Relaxed structures: Sc4Sb2AsP

In Sc4Sb2AsP, every As atom was replaced by Si, Ge or Bi. Each began in the structure of Sc4Sb2AsP, and the atoms and the lattice relaxed within its symmetry.

Sc4Sb2AsP (P-3m1), relaxed in BEEF-vdW (VASP):
{"group": "P-3m1", "cell": {"a": 3.968, "c": 13.34}, "sites": [["As", "1a", 0, 0, 0], ["P", "1b", 0, 0, 0.5], ["Sb", "2d", "1/3", "2/3", 0.7467], ["Sc", "2d", "1/3", "2/3", 0.1147], ["Sc", "2d", "1/3", "2/3", 0.3932]]}

Sc4Sb2AsP (P-3m1), relaxed in r2SCAN+SOC (our DFT code):
{"group": "P-3m1", "cell": {"a": 3.959, "c": 13.267}, "sites": [["As", "1a", 0, 0, 0], ["P", "1b", 0, 0, 0.5], ["Sb", "2d", "1/3", "2/3", 0.7473], ["Sc", "2d", "1/3", "2/3", 0.1147], ["Sc", "2d", "1/3", "2/3", 0.3919]]}

Sc4Sb2AsP (P-3m1), relaxed in LDA (CP2K):
{"group": "P-3m1", "cell": {"a": 3.855, "c": 13.091}, "sites": [["As", "1a", 0, 0, 0], ["P", "1b", 0, 0, 0.5], ["Sb", "2d", "1/3", "2/3", 0.747], ["Sc", "2d", "1/3", "2/3", 0.1138], ["Sc", "2d", "1/3", "2/3", 0.3931]]}

Sc4Sb2SiP (P-3m1), relaxed in PBEsol (our DFT code):
{"group": "P-3m1", "cell": {"a": 3.809, "c": 13.692}, "sites": [["P", "1b", 0, 0, 0.5], ["Sb", "2d", "1/3", "2/3", 0.746], ["Sc", "2d", "1/3", "2/3", 0.1132], ["Sc", "2d", "1/3", "2/3", 0.3951], ["Si", "1a", 0, 0, 0]]}

Sc4Sb2SiP (P-3m1), relaxed in BEEF-vdW (VASP):
{"group": "P-3m1", "cell": {"a": 3.878, "c": 13.811}, "sites": [["P", "1b", 0, 0, 0.5], ["Sb", "2d", "1/3", "2/3", 0.7463], ["Sc", "2d", "1/3", "2/3", 0.1114], ["Sc", "2d", "1/3", "2/3", 0.3952], ["Si", "1a", 0, 0, 0]]}

Sc4Sb2SiP (P-3m1), relaxed in HSE06 (our DFT code):
{"group": "P-3m1", "cell": {"a": 3.901, "c": 13.55}, "sites": [["P", "1b", 0, 0, 0.5], ["Sb", "2d", "1/3", "2/3", 0.7461], ["Sc", "2d", "1/3", "2/3", 0.1144], ["Sc", "2d", "1/3", "2/3", 0.3924], ["Si", "1a", 0, 0, 0]]}

Sc4Sb2SiP (P-3m1), relaxed in HISS (our DFT code):
{"group": "P-3m1", "cell": {"a": 3.911, "c": 13.495}, "sites": [["P", "1b", 0, 0, 0.5], ["Sb", "2d", "1/3", "2/3", 0.746], ["Sc", "2d", "1/3", "2/3", 0.1146], ["Sc", "2d", "1/3", "2/3", 0.3917], ["Si", "1a", 0, 0, 0]]}

Sc4Sb2GeP (P-3m1), relaxed in PBEsol (our DFT code):
{"group": "P-3m1", "cell": {"a": 3.826, "c": 13.667}, "sites": [["Ge", "1a", 0, 0, 0], ["P", "1b", 0, 0, 0.5], ["Sb", "2d", "1/3", "2/3", 0.7452], ["Sc", "2d", "1/3", "2/3", 0.1151], ["Sc", "2d", "1/3", "2/3", 0.3954]]}

Sc4Sb2GeP (P-3m1), relaxed in BEEF-vdW (VASP):
{"group": "P-3m1", "cell": {"a": 3.903, "c": 13.785}, "sites": [["Ge", "1a", 0, 0, 0], ["P", "1b", 0, 0, 0.5], ["Sb", "2d", "1/3", "2/3", 0.7449], ["Sc", "2d", "1/3", "2/3", 0.1154], ["Sc", "2d", "1/3", "2/3", 0.3954]]}

Sc4Sb2GeP (P-3m1), relaxed in HSE06 (our DFT code):
{"group": "P-3m1", "cell": {"a": 3.915, "c": 13.552}, "sites": [["Ge", "1a", 0, 0, 0], ["P", "1b", 0, 0, 0.5], ["Sb", "2d", "1/3", "2/3", 0.7451], ["Sc", "2d", "1/3", "2/3", 0.1166], ["Sc", "2d", "1/3", "2/3", 0.3927]]}

Sc4Sb2GeP (P-3m1), relaxed in HISS (our DFT code):
{"group": "P-3m1", "cell": {"a": 3.923, "c": 13.499}, "sites": [["Ge", "1a", 0, 0, 0], ["P", "1b", 0, 0, 0.5], ["Sb", "2d", "1/3", "2/3", 0.7452], ["Sc", "2d", "1/3", "2/3", 0.1165], ["Sc", "2d", "1/3", "2/3", 0.392]]}

Sc4Sb2BiP (P-3m1), relaxed in PBEsol (our DFT code):
{"group": "P-3m1", "cell": {"a": 3.988, "c": 13.533}, "sites": [["Bi", "1a", 0, 0, 0], ["P", "1b", 0, 0, 0.5], ["Sb", "2d", "1/3", "2/3", 0.7359], ["Sc", "2d", "1/3", "2/3", 0.1354], ["Sc", "2d", "1/3", "2/3", 0.3988]]}

Sc4Sb2BiP (P-3m1), relaxed in BEEF-vdW (VASP):
{"group": "P-3m1", "cell": {"a": 4.062, "c": 13.731}, "sites": [["Bi", "1a", 0, 0, 0], ["P", "1b", 0, 0, 0.5], ["Sb", "2d", "1/3", "2/3", 0.7354], ["Sc", "2d", "1/3", "2/3", 0.1365], ["Sc", "2d", "1/3", "2/3", 0.399]]}

Sc4Sb2BiP (P-3m1), relaxed in r2SCAN+SOC (our DFT code):
{"group": "P-3m1", "cell": {"a": 4.05, "c": 13.604}, "sites": [["Bi", "1a", 0, 0, 0], ["P", "1b", 0, 0, 0.5], ["Sb", "2d", "1/3", "2/3", 0.7373], ["Sc", "2d", "1/3", "2/3", 0.1344], ["Sc", "2d", "1/3", "2/3", 0.3972]]}

Sc4Sb2BiP (P-3m1), relaxed in HSE06 (our DFT code):
{"group": "P-3m1", "cell": {"a": 4.041, "c": 13.587}, "sites": [["Bi", "1a", 0, 0, 0], ["P", "1b", 0, 0, 0.5], ["Sb", "2d", "1/3", "2/3", 0.737], ["Sc", "2d", "1/3", "2/3", 0.1344], ["Sc", "2d", "1/3", "2/3", 0.3968]]}

Sc4Sb2BiP (P-3m1), relaxed in HISS (our DFT code):
{"group": "P-3m1", "cell": {"a": 4.046, "c": 13.547}, "sites": [["Bi", "1a", 0, 0, 0], ["P", "1b", 0, 0, 0.5], ["Sb", "2d", "1/3", "2/3", 0.7374], ["Sc", "2d", "1/3", "2/3", 0.1338], ["Sc", "2d", "1/3", "2/3", 0.396]]}

Sc4Sb2BiP (P-3m1), relaxed in LDA (CP2K):
{"group": "P-3m1", "cell": {"a": 3.954, "c": 13.378}, "sites": [["Bi", "1a", 0, 0, 0], ["P", "1b", 0, 0, 0.5], ["Sb", "2d", "1/3", "2/3", 0.7364], ["Sc", "2d", "1/3", "2/3", 0.1345], ["Sc", "2d", "1/3", "2/3", 0.3983]]}
